Relaxed structures: Ta2NbN3

The amount of O in Ta2NbN3 was varied, by putting it in place of one N atom (next to 6 Ta) in cells of 30 and 12 atoms. In each cell the atoms and the lattice relaxed.

O substituting for N (next to 6 Ta) in Ta2NbN3 (Amm2), 6.67% O, relaxed in r2SCAN (VASP):
30
Lattice="-5.782 2.9445 0 -2.8908 -5.8887 0 2.891 -1.4723 7.6468" pbc="T T T"
Nb -7.227 -2.944 0.01
Nb -4.336 -2.944 0.005
Nb -1.445 -2.944 0.006
Nb -4.337 0 0.005
Nb -1.446 0 0.01
N -2.891 -4.421 0.884
N -5.783 -1.469 0.869
N -2.89 -1.475 0.869
N -5.782 1.477 0.884
N -2.891 1.472 0.874
Ta -4.353 -4.401 2.535
Ta -1.427 -4.401 2.533
Ta -4.336 -1.472 2.543
Ta -1.464 -1.488 2.533
Ta -4.32 1.457 2.535
N -2.891 -2.956 3.391
N -5.784 -2.942 3.394
N 0 -2.933 3.391
N -2.889 -0.002 3.394
O 0 0 3.398
Ta -1.427 -5.888 5.116
Ta -4.335 -2.946 5.096
Ta -1.445 -2.944 5.094
Ta -4.338 0.002 5.096
Ta -1.464 -0.001 5.116
N -2.89 -4.425 5.918
N 0 -4.419 5.93
N -2.891 -1.469 5.93
N 0 -1.464 5.918
N -2.891 1.472 5.935

O substituting for N (next to 6 Ta) in Ta2NbN3 (Amm2), 6.67% O, relaxed in PBEsol (VASP):
30
Lattice="-5.7451 2.9292 0 -2.8724 -5.8582 0 2.8725 -1.4646 7.6056" pbc="T T T"
Nb -7.181 -2.929 0.009
Nb -4.308 -2.929 0.005
Nb -1.436 -2.929 0.006
Nb -4.309 0 0.005
Nb -1.436 0 0.009
N -2.872 -4.398 0.873
N -5.745 -1.462 0.86
N -2.872 -1.467 0.86
N -5.745 1.469 0.873
N -2.873 1.465 0.864
Ta -4.324 -4.38 2.522
Ta -1.42 -4.379 2.52
Ta -4.309 -1.464 2.529
Ta -1.453 -1.479 2.52
Ta -4.294 1.451 2.522
N -5.747 -2.927 3.376
N -2.873 -2.939 3.373
N 0 -2.919 3.373
N -2.871 -0.002 3.376
O 0 0 3.38
Ta -1.42 -5.858 5.088
Ta -4.307 -2.931 5.07
Ta -1.436 -2.929 5.068
Ta -4.31 0.002 5.07
Ta -1.453 -0.001 5.088
N -2.872 -4.401 5.892
N 0 -4.396 5.902
N -2.873 -1.462 5.902
N 0 -1.457 5.892
N -2.873 1.465 5.907

O substituting for N (next to 6 Ta) in Ta2NbN3 (Amm2), 16.7% O, relaxed in r2SCAN (VASP):
12
Lattice="-2.9058 -2.9415 -0.0005 2.9058 -2.9415 -0.0005 0 1.472 7.6424" pbc="T T T"
Nb -1.452 -2.941 0.011
Nb 1.452 -2.941 0.011
N 0 -4.426 0.885
N 0 -1.457 0.887
Ta -1.453 -1.47 2.516
Ta 1.453 -1.47 2.516
N 0 -2.941 3.388
O 0 0 3.387
Ta -1.433 -2.94 5.11
Ta 1.433 -2.94 5.11
N 0 -4.416 5.917
N 0 -1.465 5.921

O substituting for N (next to 6 Ta) in Ta2NbN3 (Amm2), 16.7% O, relaxed in PBEsol (VASP):
12
Lattice="-2.8872 -2.9258 -0.0007 2.8872 -2.9258 -0.0007 0 1.4648 7.6011" pbc="T T T"
Nb -1.443 -2.926 0.01
Nb 1.443 -2.926 0.01
N 0 -4.402 0.873
N 0 -1.45 0.876
Ta -1.444 -1.462 2.504
Ta 1.444 -1.462 2.504
N 0 -2.925 3.369
O 0 0.001 3.369
Ta -1.425 -2.924 5.082
Ta 1.425 -2.924 5.082
N 0 -4.392 5.89
N 0 -1.457 5.893
